Relaxed structures: Al2SiO5

In Al2SiO5, one Si atom in 4 (site 1 of 2) was replaced by In or Bi. All runs used one cell of 32 atoms, in which the atoms and the lattice relaxed.

In substituting for Si (site 1 of 2) in Al2SiO5 (P-1), 1 in 4, spin-polarized, relaxed in HSE06:
32
Lattice="5.6686 0.0656 -0.0177 1.4788 7.1817 0.0235 0.0059 2.2907 7.6333" pbc="T T T"
O 0.638 2.335 0.391
O 3.658 2.214 0.523
In 2.163 5.271 0.504
Al 2.061 1.097 0.687
O 4.823 6.68 1.097
O 2.231 7.101 1.253
O 2.188 4.025 2.051
O 4.98 4.266 2.17
Al 3.565 2.851 2.37
Al 0.748 3.01 2.359
O 2.044 1.632 2.451
Si 4.95 5.875 2.521
O 5.111 1.846 2.874
Al 2.148 7.444 2.978
O 6.306 6.267 3.346
O 3.691 6.29 3.479
O 3.526 3.203 4.243
O 0.859 3.232 4.33
Al 5.112 2.194 4.741
O 2.094 7.668 4.798
Si 2.221 3.605 5.123
Al 6.398 6.429 5.221
O 5.306 8.008 5.169
Al 3.518 6.494 5.311
O 2.165 5.213 5.477
O 4.951 5.325 5.787
O 4.897 2.785 6.515
O 2.284 2.811 6.561
O 3.666 7.294 6.886
O 6.247 7.252 6.908
Al 4.944 8.563 6.95
Si 4.962 4.328 7.148

In substituting for Si (site 1 of 2) in Al2SiO5 (P-1), 1 in 4, spin-polarized, relaxed in PBEsol:
32
Lattice="5.6536 0.0411 -0.0053 1.4446 7.1192 0.0143 0.0134 2.2592 7.7019" pbc="T T T"
O 0.639 2.323 0.386
O 3.643 2.193 0.534
In 2.15 5.182 0.53
Al 2.08 1.072 0.682
O 4.771 6.622 1.091
O 2.164 7.053 1.234
O 2.194 4.005 2.129
O 4.958 4.204 2.186
Al 3.562 2.81 2.408
Al 0.746 2.997 2.431
O 2.037 1.607 2.467
Si 4.916 5.822 2.531
O 5.087 1.789 2.9
Al 2.102 7.358 2.995
O 6.279 6.185 3.373
O 3.632 6.224 3.477
O 3.525 3.17 4.287
O 0.837 3.202 4.371
Al 5.054 2.114 4.782
O 2.053 7.629 4.846
Si 2.21 3.573 5.176
O 5.17 7.863 5.167
Al 6.363 6.37 5.303
Al 3.551 6.51 5.322
O 2.168 5.189 5.519
O 4.933 5.231 5.827
O 4.885 2.693 6.583
O 2.28 2.761 6.617
O 3.659 7.174 6.977
Al 4.952 8.432 6.988
O 6.241 7.091 7.051
Si 4.943 4.262 7.203

In substituting for Si (site 1 of 2) in Al2SiO5 (P-1), 1 in 4, spin-polarized, relaxed in r2SCAN:
32
Lattice="5.6584 0.0556 -0.0157 1.4638 7.1578 0.0201 0.0047 2.2797 7.6496" pbc="T T T"
O 0.639 2.339 0.387
O 3.647 2.207 0.521
In 2.153 5.241 0.515
Al 2.061 1.09 0.683
O 4.802 6.657 1.093
O 2.202 7.084 1.247
O 2.186 4.019 2.083
O 4.966 4.243 2.168
Al 3.559 2.834 2.378
Al 0.744 3.003 2.375
O 2.04 1.622 2.455
Si 4.932 5.853 2.52
O 5.096 1.823 2.877
Al 2.129 7.412 2.98
O 6.29 6.233 3.351
O 3.667 6.262 3.476
O 0.847 3.224 4.338
O 3.52 3.19 4.256
Al 5.089 2.166 4.75
O 2.077 7.653 4.811
Si 2.211 3.592 5.135
Al 6.377 6.4 5.236
O 5.252 7.958 5.162
Al 3.52 6.49 5.313
O 2.16 5.201 5.487
O 4.937 5.289 5.79
O 4.885 2.752 6.533
O 2.273 2.792 6.572
O 3.656 7.246 6.913
O 6.23 7.191 6.942
Al 4.932 8.518 6.957
Si 4.949 4.305 7.159

Bi substituting for Si (site 1 of 2) in Al2SiO5 (P-1), 1 in 4, spin-polarized, relaxed in HSE06:
32
Lattice="5.6276 0.0232 0.0063 1.4154 7.1258 -0.0831 0.022 2.1548 7.7343" pbc="T T T"
O 0.621 2.297 0.375
O 3.607 2.21 0.529
Bi 2.161 5.03 0.509
Al 2.02 1.072 0.651
O 4.731 6.561 1.005
O 2.121 6.983 1.132
O 4.935 4.141 2.175
O 2.179 3.923 2.28
O 1.999 1.536 2.446
Si 4.892 5.774 2.448
Al 3.542 2.702 2.454
Al 0.708 2.923 2.483
O 5.049 1.709 2.917
Al 2.079 7.299 2.912
O 6.242 6.128 3.29
O 3.603 6.164 3.374
O 3.5 3.088 4.31
O 0.824 3.117 4.398
O 2.034 7.573 4.741
Al 5 2.016 4.806
O 5.107 7.765 5.081
Si 2.195 3.517 5.189
Al 3.562 6.487 5.202
Al 6.329 6.336 5.278
O 2.158 5.144 5.469
O 4.919 5.184 5.855
O 4.852 2.644 6.59
O 2.281 2.709 6.631
O 3.64 7.158 6.868
Al 4.977 8.389 6.9
O 6.253 7.085 7.009
Si 4.922 4.199 7.213

Bi substituting for Si (site 1 of 2) in Al2SiO5 (P-1), 1 in 4, spin-polarized, relaxed in PBEsol:
32
Lattice="5.6433 0.0245 -0.0003 1.4211 7.1442 -0.0775 0.0134 2.1683 7.7507" pbc="T T T"
O 0.628 2.32 0.389
O 3.614 2.22 0.528
Bi 2.17 5.058 0.517
Al 2.035 1.074 0.653
O 4.732 6.595 1.006
O 2.102 7.035 1.134
O 4.938 4.154 2.165
O 2.184 3.945 2.299
O 2.009 1.542 2.457
Al 3.55 2.716 2.457
Al 0.707 2.933 2.465
Si 4.899 5.793 2.451
O 5.059 1.714 2.917
Al 2.08 7.325 2.924
O 6.258 6.145 3.299
O 3.6 6.179 3.382
O 3.517 3.104 4.318
O 0.819 3.135 4.401
Al 5.02 2.029 4.814
O 2.038 7.6 4.764
O 5.111 7.79 5.087
Si 2.199 3.53 5.196
Al 3.568 6.5 5.217
Al 6.343 6.35 5.284
O 2.163 5.163 5.489
O 4.93 5.191 5.849
O 2.275 2.711 6.643
O 4.865 2.652 6.607
O 3.667 7.156 6.894
Al 4.984 8.419 6.917
O 6.252 7.097 7.018
Si 4.93 4.22 7.227

Bi substituting for Si (site 1 of 2) in Al2SiO5 (P-1), 1 in 4, spin-polarized, relaxed in r2SCAN:
32
Lattice="5.6293 0.0235 0.0049 1.4162 7.1275 -0.083 0.0201 2.1559 7.7405" pbc="T T T"
O 0.626 2.304 0.374
O 3.608 2.214 0.526
Bi 2.155 5.028 0.509
Al 2.023 1.072 0.651
O 4.734 6.569 1.005
O 2.115 6.996 1.131
O 4.936 4.142 2.171
O 2.182 3.928 2.298
Si 4.892 5.776 2.448
O 2.003 1.537 2.451
Al 3.545 2.705 2.457
Al 0.71 2.926 2.485
O 5.051 1.708 2.917
Al 2.079 7.301 2.914
O 6.245 6.127 3.293
O 3.601 6.162 3.375
O 3.505 3.093 4.316
O 0.822 3.122 4.402
O 2.034 7.578 4.748
Al 5.004 2.017 4.811
O 5.102 7.767 5.079
Si 2.195 3.518 5.194
Al 3.561 6.487 5.205
Al 6.329 6.333 5.276
O 2.158 5.146 5.478
O 4.919 5.179 5.849
O 4.855 2.642 6.598
O 2.277 2.705 6.636
O 3.647 7.151 6.875
Al 4.974 8.393 6.907
O 6.241 7.081 7.003
Si 4.924 4.202 7.216
